TlGaSeTe (Amm2)

TlGaSeTe was built from InGaSeTe (Fmmm; itself made from InTe by substitution) by replacing In by Tl, then rearranging the Se and Te atoms into a pattern of space group Amm2.

How was it computed?
We optimised the atoms and lattice with plane-wave PBE in VASP, keeping the symmetry. We then ran the hybrid HSE06@PBE (GPAW) on the result.

Computing times, on virtual CPUs of a shared server
Method | k-points | One run
PBE (VASP) | 4×3×3 | not given
HSE06@PBE (GPAW) | 2×2×2 | 2.2 min on 4 CPUs
One run is the wall time to compute the 16-atom cell from scratch, at fixed geometry with those k-points, plus any analysis of its bands, orbitals and charges, which differs between methods.

Spin-orbit coupling is left out of the properties listed below, though the crystal holds Te and Tl.

Where are the atoms?
The crystal is orthorhombic (Amm2). Its primitive cell in fractional coordinates:
a, b, c = 6.716, 8.471, 8.471 Å; α, β, γ = 90.06°, 90°, 90°
Ga 0.2433 0.9954 0.9954
Ga 0.7318 0.4966 0.4966
Ga 0.7321 0.9954 0.9954
Ga 0.2435 0.4966 0.4966
Se 0.4877 0.3428 0.3428
Se 0.9877 0.8451 0.8451
Se 0.4877 0.841 0.1508
Se 0.4877 0.1508 0.841
Te 0.4877 0.6725 0.6725
Te 0.9877 0.1682 0.1682
Te 0.9877 0.327 0.6695
Te 0.9877 0.6695 0.327
Tl 0.2412 0.4992 0.0003
Tl 0.7341 0.0003 0.4992
Tl 0.7341 0.4992 0.0003
Tl 0.2412 0.0003 0.4992

What does the calculation predict?
Band gap (eV): PBE gives 0.53, HSE06@PBE gives 0.94
Formation energy (eV/atom): PBE gives −0.456
Volume per atom (Å³): PBE gives 30.13
Harmonic-mean electron mass (m_e): PBE gives 0.395

In PBE the gap is direct in this ordered cell; the valence edge is mainly Te p, Tl s and Se p; the conduction edge is mainly Tl p.

What is known of its stability?
At 0 K, the machine-learned potential MACE-MPA-0 finds a vibration that is very soft or unstable. In PBE another ordering, of space group P4/mbm, lies 4 meV/atom lower.